FeCo6Pt7 (P4/mmm)

The starting structure is that of CoPt (P4/mmm), with 1/7 of the Co replaced by Fe in one ordered arrangement.

Method
The geometry is from PBE (420 eV cutoff) under symmetry constraints. Single-point runs followed with r2SCAN. Values from the machine-learned potential MACE-MPA-0 follow a separate relaxation.

Computing times, on virtual CPUs of a shared Intel Xeon (Granite Rapids) server
Method | k-points | One run
PBE | 12×12×1 | 2.4 min on 8 CPUs
r2SCAN | 12×12×1 | 1.7 min on 8 CPUs
MACE-MPA-0 | n/a | 1.5 s on 1 CPU
One run is the wall time to compute the 14-atom cell from scratch, at fixed geometry with those k-points, plus any analysis of its bands, orbitals and charges, which differs between methods.

The density of states is a broadened average over interpolated bands, and can be 20% or more from the value at the Fermi level itself. The spins were started parallel, and another order may lie lower.

Structure
The crystal is tetragonal (P4/mmm). Its primitive cell in POSCAR format:
FeCo6Pt7
1.0
-2.6999 0 0
0 -2.6999 0
0 0 26.1394
Fe Co Pt
1 6 7
Direct
0 0 0
0 0 0.8558
0 0 0.1442
0 0 0.2866
0 0 0.4289
0 0 0.5711
0 0 0.7134
0.5 0.5 0.9271
0.5 0.5 0.0729
0.5 0.5 0.2154
0.5 0.5 0.3577
0.5 0.5 0.5
0.5 0.5 0.6423
0.5 0.5 0.7846

Properties
Formation energy (eV/atom): PBE gives −0.102, MACE-MPA-0 gives −0.106
Spin moment per atom (μB): PBE gives 1.23, r2SCAN gives 1.31
Volume per atom (Å³): PBE gives 13.61, MACE-MPA-0 gives 13.61
Bulk modulus (GPa): MACE-MPA-0 gives 233
Density of states within 0.4 eV of E_F (states/eV per atom): PBE gives 1.13, r2SCAN gives 0.81

It has no band gap in PBE, and the states at the Fermi level are mainly Co d and Pt d.

Stability
At 0 K, MACE-MPA-0 finds no imaginary vibration at the zone centre.